Relaxed structures: Mg2RuFeO6

The Mg and Fe atoms of Mg2RuFeO6 were arranged in different patterns on the sites that they share. All patterns used one cell of 20 atoms with 6 of these sites, and the atoms and the lattice relaxed.

Mg2RuFeO6 (R3), R3 order with 100% unlike pairs, spin-polarized, relaxed in r2SCAN (VASP) (doubtful: the run may have ended in a false, metastable or unconverged electronic or spin state):
{"group": "R3", "cell": {"a": 5.026, "c": 13.458}, "sites": [["Fe", "3a", 0, 0, 0.7951], ["Mg", "3a", 0, 0, 0.0012], ["Mg", "3a", 0, 0, 0.5006], ["O", "9b", 0.0104, 0.6362, 0.0593], ["O", "9b", 0.0225, 0.3098, 0.8901], ["Ru", "3a", 0, 0, 0.2952]]}

Mg2RuFeO6 (R3), R3 order with 100% unlike pairs, spin-polarized, relaxed in PBEsol (GPAW) (doubtful):
{"group": "R3", "cell": {"a": 5.067, "c": 13.571}, "sites": [["Fe", "3a", 0, 0, 0.2104], ["Mg", "3a", 0, 0, 0.0002], ["Mg", "3a", 0, 0, 0.4977], ["O", "9b", 0.0426, 0.3468, 0.7737], ["O", "9b", 0.0432, 0.6897, 0.2753], ["Ru", "3a", 0, 0, 0.7042]]}

Mg2RuFeO6 (R3), R3 order with 77% unlike pairs, spin-polarized, relaxed in PBEsol (GPAW) (doubtful):
{"group": "R3", "cell": {"a": 5.058, "c": 27.278}, "sites": [["Fe", "3a", 0, 0, 0.1046], ["Fe", "3a", 0, 0, 0.2507], ["Mg", "3a", 0, 0, 0.0001], ["Mg", "3a", 0, 0, 0.5002], ["Mg", "3a", 0, 0, 0.6054], ["Mg", "3a", 0, 0, 0.7492], ["O", "9b", 0.0049, 0.6547, 0.2199], ["O", "9b", 0.0074, 0.2926, 0.3038], ["O", "9b", 0.0151, 0.6427, 0.7205], ["O", "9b", 0.0164, 0.3098, 0.8043], ["Ru", "3a", 0, 0, 0.3528], ["Ru", "3a", 0, 0, 0.8511]]}

Mg2RuFeO6 (R3), R3 order with 54% unlike pairs, spin-polarized, relaxed in r2SCAN (VASP):
{"group": "R3", "cell": {"a": 5.097, "c": 27.654}, "sites": [["Fe", "3a", 0, 0, 0.5007], ["Fe", "3a", 0, 0, 0.6079], ["Mg", "3a", 0, 0, 0.001], ["Mg", "3a", 0, 0, 0.1039], ["Mg", "3a", 0, 0, 0.2505], ["Mg", "3a", 0, 0, 0.7484], ["O", "9b", 0.0078, 0.6397, 0.7194], ["O", "9b", 0.0119, 0.6408, 0.2197], ["O", "9b", 0.0145, 0.3088, 0.3039], ["O", "9b", 0.034, 0.3643, 0.4718], ["Ru", "3a", 0, 0, 0.3523], ["Ru", "3a", 0, 0, 0.8509]]}

Mg2RuFeO6 (R3), R3 order with 54% unlike pairs, spin-polarized, relaxed in PBEsol (GPAW) (doubtful):
{"group": "R3", "cell": {"a": 5.081, "c": 27.402}, "sites": [["Fe", "3a", 0, 0, 0.5], ["Fe", "3a", 0, 0, 0.6067], ["Mg", "3a", 0, 0, 0.0015], ["Mg", "3a", 0, 0, 0.1044], ["Mg", "3a", 0, 0, 0.2489], ["Mg", "3a", 0, 0, 0.7484], ["O", "9b", 0.0058, 0.6345, 0.7193], ["O", "9b", 0.0183, 0.6428, 0.2197], ["O", "9b", 0.0184, 0.3116, 0.3036], ["O", "9b", 0.0334, 0.3651, 0.473], ["Ru", "3a", 0, 0, 0.3508], ["Ru", "3a", 0, 0, 0.8526]]}

Mg2RuFeO6 (R3), R3 order with 23% unlike pairs, spin-polarized, relaxed in PBEsol (GPAW) (doubtful):
{"group": "R3", "cell": {"a": 5.078, "c": 27.443}, "sites": [["Fe", "3a", 0, 0, 0.3942], ["Fe", "3a", 0, 0, 0.7526], ["Mg", "3a", 0, 0, 0.2499], ["Mg", "3a", 0, 0, 0.5006], ["Mg", "3a", 0, 0, 0.8939], ["Mg", "3a", 0, 0, 0.9981], ["O", "9b", 0.0225, 0.6797, 0.1122], ["O", "9b", 0.0367, 0.6983, 0.6145], ["O", "9b", 0.0417, 0.3592, 0.3638], ["O", "9b", 0.0439, 0.37, 0.8605], ["Ru", "3a", 0, 0, 0.1489], ["Ru", "3a", 0, 0, 0.6489]]}
